Relaxed structures: Pb2Cd2SSe3

The amount of Ga in Pb2Cd2SSe3 was varied, by putting it in place of one Cd atom (next to 1 S and 5 Se) in cells of 32 and 16 atoms. In each cell the atoms and the lattice relaxed.

Ga substituting for Cd (next to 1 S and 5 Se) in Pb2Cd2SSe3 (Pm), 12.5% Ga, relaxed in PBE (VASP):
32
Lattice="0 -8.3835 0 4.8305 -4.1917 6.861 -9.5862 0 6.811" pbc="T T T"
Se 1.179 -6.288 1.83
Se 1.199 -2.096 1.85
Se -2.389 -8.346 1.865
Se -2.389 -4.229 1.865
Cd -1.254 -2.096 3.448
Cd -4.716 -8.39 3.482
Cd 2.473 -8.38 3.536
Ga -1.321 -6.288 3.471
Cd -4.716 -4.185 3.482
Cd 2.473 -4.195 3.536
Se 0.004 -8.343 4.926
S -3.478 -6.288 4.899
Se 0.004 -4.232 4.926
S -3.576 -2.096 4.922
Pb 1.21 -10.479 6.783
Pb -2.374 -8.384 6.827
Pb -5.995 -6.288 6.834
Pb -2.374 -4.191 6.827
Pb -5.974 -2.096 6.812
Pb 4.819 -8.385 6.85
Pb 1.249 -6.288 6.862
Pb 4.819 -4.19 6.85
Se -1.161 -10.479 8.69
Se -4.797 -8.384 8.716
Se -1.172 -6.288 8.674
Se -4.797 -4.191 8.716
Cd -3.631 -10.479 10.293
Cd -3.638 -6.288 10.304
S -5.97 -10.479 11.774
Se -2.327 -8.386 11.761
S -5.972 -6.288 11.76
Se -2.327 -4.189 11.761

Ga substituting for Cd (next to 1 S and 5 Se) in Pb2Cd2SSe3 (Pm), 25% Ga, relaxed in PBE (VASP):
16
Lattice="-2.6682 4.0802 7.0209 -2.6682 -4.0802 7.0209 7.4209 -4.0802 -0.2073" pbc="T T T"
Pb 3.674 -2.04 -0.055
Pb -0.016 0.012 0.059
Se 5.095 -4.053 1.702
Se 1.385 -2.04 1.764
Ga 5.779 -2.04 3.454
Cd 2.277 -4.089 3.588
Cd 2.277 0.009 3.588
S 3.655 -2.04 4.767
Se -0.186 0.033 4.949
Pb 1.069 -2.04 6.896
Pb -2.684 -0.012 7.079
Se 2.426 -4.107 8.723
Se -1.192 -2.04 8.712
Cd 3.129 -2.04 10.523
S 0.848 -2.04 11.895
Se -2.854 -0.033 11.97
